Relaxed structures: YFe2Ge2

Biaxial strain was applied to YFe2Ge2 in the (001) plane. Positive strain is tensile. The atoms and the rest of the lattice relaxed, so that the only stress is the imposed one.

YFe2Ge2 (I4/mmm), spin-polarized, relaxed in PBEsol (VASP) (doubtful):
{"group": "I4/mmm", "cell": {"a": 3.951, "c": 9.918}, "sites": [["Fe", "4d", 0, 0.5, 0.25], ["Ge", "4e", 0, 0, 0.3703], ["Y", "2a", 0, 0, 0]]}

YFe2Ge2 (I4/mmm), +0.75% biaxial strain in the (001) plane, spin-polarized, relaxed in PBEsol (VASP) (doubtful):
{"group": "I4/mmm", "cell": {"a": 3.981, "c": 9.815}, "sites": [["Fe", "4d", 0, 0.5, 0.25], ["Ge", "4e", 0, 0, 0.3688], ["Y", "2a", 0, 0, 0]]}

YFe2Ge2 (I4/mmm), +0.75% biaxial strain in the (001) plane, spin-polarized, relaxed in r2SCAN (GPAW) (doubtful):
{"group": "I4/mmm", "cell": {"a": 3.952, "c": 10.823}, "sites": [["Fe", "4d", 0, 0.5, 0.25], ["Ge", "4e", 0, 0, 0.385], ["Y", "2a", 0, 0, 0]]}

YFe2Ge2 (I4/mmm), +1.5% biaxial strain in the (001) plane, spin-polarized, relaxed in PBEsol (VASP) (doubtful):
{"group": "I4/mmm", "cell": {"a": 4.01, "c": 9.709}, "sites": [["Fe", "4d", 0, 0.5, 0.25], ["Ge", "4e", 0, 0, 0.367], ["Y", "2a", 0, 0, 0]]}

YFe2Ge2 (I4/mmm), +1.5% biaxial strain in the (001) plane, spin-polarized, relaxed in r2SCAN (GPAW) (doubtful):
{"group": "I4/mmm", "cell": {"a": 3.981, "c": 10.765}, "sites": [["Fe", "4d", 0, 0.5, 0.25], ["Ge", "4e", 0, 0, 0.3845], ["Y", "2a", 0, 0, 0]]}

YFe2Ge2 (I4/mmm), +2.25% biaxial strain in the (001) plane, spin-polarized, relaxed in PBEsol (VASP) (doubtful):
{"group": "I4/mmm", "cell": {"a": 4.04, "c": 9.632}, "sites": [["Fe", "4d", 0, 0.5, 0.25], ["Ge", "4e", 0, 0, 0.3657], ["Y", "2a", 0, 0, 0]]}

YFe2Ge2 (I4/mmm), +2.25% biaxial strain in the (001) plane, spin-polarized, relaxed in r2SCAN (GPAW) (doubtful):
{"group": "I4/mmm", "cell": {"a": 4.01, "c": 10.708}, "sites": [["Fe", "4d", 0, 0.5, 0.25], ["Ge", "4e", 0, 0, 0.3839], ["Y", "2a", 0, 0, 0]]}

YFe2Ge2 (I4/mmm), +2.25% biaxial strain in the (001) plane, other dimensions held, spin-polarized, relaxed in PBEsol (VASP) (doubtful):
{"group": "I4/mmm", "cell": {"a": 4.04, "c": 9.917}, "sites": [["Fe", "4d", 0, 0.5, 0.25], ["Ge", "4e", 0, 0, 0.3665], ["Y", "2a", 0, 0, 0]]}

YFe2Ge2 (I4/mmm), +2.25% biaxial strain in the (001) plane, other dimensions held, spin-polarized, relaxed in r2SCAN (GPAW) (doubtful):
{"group": "I4/mmm", "cell": {"a": 4.01, "c": 10.882}, "sites": [["Fe", "4d", 0, 0.5, 0.25], ["Ge", "4e", 0, 0, 0.3845], ["Y", "2a", 0, 0, 0]]}
